YSc2In3AlGaN8 (Cm)

This crystal was derived from Y3In3Al2N8 (Cm; itself made from Y3ScN4 by substitution) by replacing 50% of the Al by Ga in an ordered pattern, then replacing 66.7% of the Y by Sc in an ordered pattern.

Structure relaxed by LDA in the program VASP. Relaxed separately: the machine-learned potential PET-OMAD-S.

Computing times, on virtual CPUs of a shared server
Method | k-points | One run
LDA (VASP) | 8×5×8 | 3.3 min on 6 CPUs
PET-OMAD-S | n/a | under 1 s on 1 CPU
One run is the wall time to compute the 16-atom cell from scratch, at fixed geometry with those k-points, plus any analysis of its bands, orbitals and charges, which differs between methods.

The crystal is monoclinic (Cm). Its primitive cell in extended XYZ format, in Å:
16
Lattice="0 3.1845 0 5.5024 0 0.0003 -0.9521 -1.5923 -10.3058" pbc="T T T"
N 0.958 1.592 -1.108
N -0.064 0 -3.794
N 0.871 1.592 -9.136
N 1.822 0 -6.485
N 3.61 0 -1.089
N 2.816 1.592 -3.902
N 3.605 0 -9.189
N 4.588 1.592 -6.511
Ga -0.948 1.592 -10.292
Al 1.8 0 -10.281
Sc -0.045 0 -7.876
Sc 3.654 0 -5.175
Y 0.894 1.592 -5.149
In 1.842 0 -2.512
In 2.726 1.592 -7.779
In 4.571 1.592 -2.473

Y has 6 N at 2.26 to 2.30 Å; Sc has 6 N at 2.20 to 2.33 Å; Al has 6 N at 2.11 to 2.17 Å.

At 0 K, PET-OMAD-S finds no imaginary vibration in a supercell of 32 atoms.

Property | LDA | PET-OMAD-S
Band gap (eV) | 1.24 | n/a
Formation energy (eV/atom) | −0.998 | −0.800
Volume per atom (Å³) | 11.29 | 11.52
Bulk modulus (GPa) | n/a | 184
Harmonic-mean electron mass (m_e) | 0.402 | n/a

In LDA the gap is direct; the valence edge is mainly N p. Local-orbital PBE in the program SIESTA disagrees on the harmonic-mean electron mass, giving 0.174 m_e.